Relaxed structures: Pt3Te5Se

In Pt3Te5Se, every Pt atom was replaced by Ti or Zr. Each began in the structure of Pt3Te5Se, and the atoms and the lattice relaxed within its symmetry.

Pt3Te5Se (R3), relaxed in vdW-DF-cx (VASP):
{"group": "R3", "cell": {"a": 6.944, "c": 15.355}, "sites": [["Pt", "9b", 0.0066, 0.3384, 0.3344], ["Se", "3a", 0, 0, 0.7493], ["Te", "3a", 0, 0, 0.0888], ["Te", "3a", 0, 0, 0.4237], ["Te", "9b", 0.0023, 0.663, 0.5784]]}

Pt3Te5Se (R3), relaxed in BEEF-vdW (VASP):
{"group": "R3", "cell": {"a": 7.023, "c": 16.561}, "sites": [["Pt", "9b", 0.0055, 0.338, 0.3342], ["Se", "3a", 0, 0, 0.7437], ["Te", "3a", 0, 0, 0.0841], ["Te", "3a", 0, 0, 0.4186], ["Te", "9b", 0.0016, 0.6626, 0.5837]]}

Ti3Te5Se (R3), relaxed in r2SCAN+D3(BJ) (our DFT code):
{"group": "R3", "cell": {"a": 6.473, "c": 19.564}, "sites": [["Se", "3a", 0, 0, 0.2578], ["Te", "3a", 0, 0, 0.5785], ["Te", "3a", 0, 0, 0.9123], ["Te", "9b", 0.0061, 0.6713, 0.7529], ["Ti", "9b", 0.0009, 0.3247, 0.3309]]}

Ti3Te5Se (R3), relaxed in vdW-DF-cx (VASP):
{"group": "R3", "cell": {"a": 6.389, "c": 19.118}, "sites": [["Se", "3a", 0, 0, 0.4128], ["Te", "3a", 0, 0, 0.0915], ["Te", "3a", 0, 0, 0.7575], ["Te", "9b", 0.0016, 0.6624, 0.2438], ["Ti", "9b", 0.0098, 0.3419, 0.0023]]}

Ti3Te5Se (R3), relaxed in BEEF-vdW (VASP):
{"group": "R3", "cell": {"a": 6.519, "c": 20.504}, "sites": [["Se", "3a", 0, 0, 0.2603], ["Te", "3a", 0, 0, 0.5811], ["Te", "3a", 0, 0, 0.9147], ["Te", "9b", 0.0056, 0.6711, 0.7504], ["Ti", "9b", 0.0006, 0.3249, 0.3308]]}

Ti3Te5Se (R3), relaxed in HSE06+D3(BJ) (our DFT code):
{"group": "R3", "cell": {"a": 6.318, "c": 18.634}, "sites": [["Se", "3a", 0, 0, 0.4139], ["Te", "3a", 0, 0, 0.0925], ["Te", "3a", 0, 0, 0.7584], ["Te", "9b", 0.0022, 0.6625, 0.2429], ["Ti", "9b", 0.0097, 0.3415, 0.0022]]}

Zr3Te5Se (R3), relaxed in rVV10 (our DFT code):
{"group": "R3", "cell": {"a": 6.887, "c": 20.13}, "sites": [["Se", "3a", 0, 0, 0.4116], ["Te", "3a", 0, 0, 0.0914], ["Te", "3a", 0, 0, 0.7578], ["Te", "9b", 0.0015, 0.6628, 0.2441], ["Zr", "9b", 0.0073, 0.34, 0.0023]]}

Zr3Te5Se (R3), relaxed in vdW-DF-cx (VASP):
{"group": "R3", "cell": {"a": 6.697, "c": 19.659}, "sites": [["Se", "3a", 0, 0, 0.2522], ["Te", "3a", 0, 0, 0.5728], ["Te", "3a", 0, 0, 0.9065], ["Te", "9b", 0.0047, 0.6701, 0.7583], ["Zr", "9b", 0.0007, 0.3271, 0.3312]]}

Zr3Te5Se (R3), relaxed in BEEF-vdW (VASP):
{"group": "R3", "cell": {"a": 6.862, "c": 21.009}, "sites": [["Se", "3a", 0, 0, 0.4074], ["Te", "3a", 0, 0, 0.0876], ["Te", "3a", 0, 0, 0.7541], ["Te", "9b", 0.0006, 0.6629, 0.2481], ["Zr", "9b", 0.0064, 0.3395, 0.0022]]}

Zr3Te5Se (R3), relaxed in HSE06+D3(BJ) (our DFT code):
{"group": "R3", "cell": {"a": 6.662, "c": 19.15}, "sites": [["Se", "3a", 0, 0, 0.4155], ["Te", "3a", 0, 0, 0.095], ["Te", "3a", 0, 0, 0.7612], ["Te", "9b", 0.0018, 0.6632, 0.2406], ["Zr", "9b", 0.0071, 0.3395, 0.0021]]}

Zr3Te5Se (R3), held on the lattice of Pt3Te5Se, relaxed in r2SCAN+D3(BJ) (our DFT code):
{"group": "R3", "cell": {"a": 6.915, "c": 15.757}, "sites": [["Se", "3a", 0, 0, 0.0915], ["Te", "3a", 0, 0, 0.4278], ["Te", "3a", 0, 0, 0.7659], ["Te", "9b", 0.0043, 0.6545, 0.9023], ["Zr", "9b", 0.0195, 0.347, 0.6692]]}

Zr3Te5Se (R3), held on the lattice of Pt3Te5Se, relaxed in rVV10 (our DFT code):
{"group": "R3", "cell": {"a": 7.062, "c": 16.128}, "sites": [["Se", "3a", 0, 0, 0.7576], ["Te", "3a", 0, 0, 0.0934], ["Te", "3a", 0, 0, 0.4317], ["Te", "9b", 0.0045, 0.6547, 0.5698], ["Zr", "9b", 0.0206, 0.3476, 0.3359]]}

Zr3Te5Se (R3), held on the lattice of Pt3Te5Se, relaxed in vdW-DF-cx (VASP):
{"group": "R3", "cell": {"a": 6.944, "c": 15.355}, "sites": [["Se", "3a", 0, 0, 0.0942], ["Te", "3a", 0, 0, 0.425], ["Te", "3a", 0, 0, 0.7679], ["Te", "9b", 0.006, 0.6478, 0.9019], ["Zr", "9b", 0.0287, 0.3507, 0.6691]]}

Zr3Te5Se (R3), held on the lattice of Pt3Te5Se, relaxed in BEEF-vdW (VASP):
{"group": "R3", "cell": {"a": 7.023, "c": 16.562}, "sites": [["Se", "3a", 0, 0, 0.7561], ["Te", "3a", 0, 0, 0.094], ["Te", "3a", 0, 0, 0.4308], ["Te", "9b", 0.0035, 0.6566, 0.5705], ["Zr", "9b", 0.0177, 0.3463, 0.3359]]}

Zr3Te5Se (R3), held on the lattice of Pt3Te5Se, relaxed in HSE06+D3(BJ) (our DFT code):
{"group": "R3", "cell": {"a": 6.858, "c": 14.82}, "sites": [["Se", "3a", 0, 0, 0.0949], ["Te", "3a", 0, 0, 0.424], ["Te", "3a", 0, 0, 0.7699], ["Te", "9b", 0.0067, 0.6447, 0.9014], ["Zr", "9b", 0.0316, 0.3513, 0.669]]}
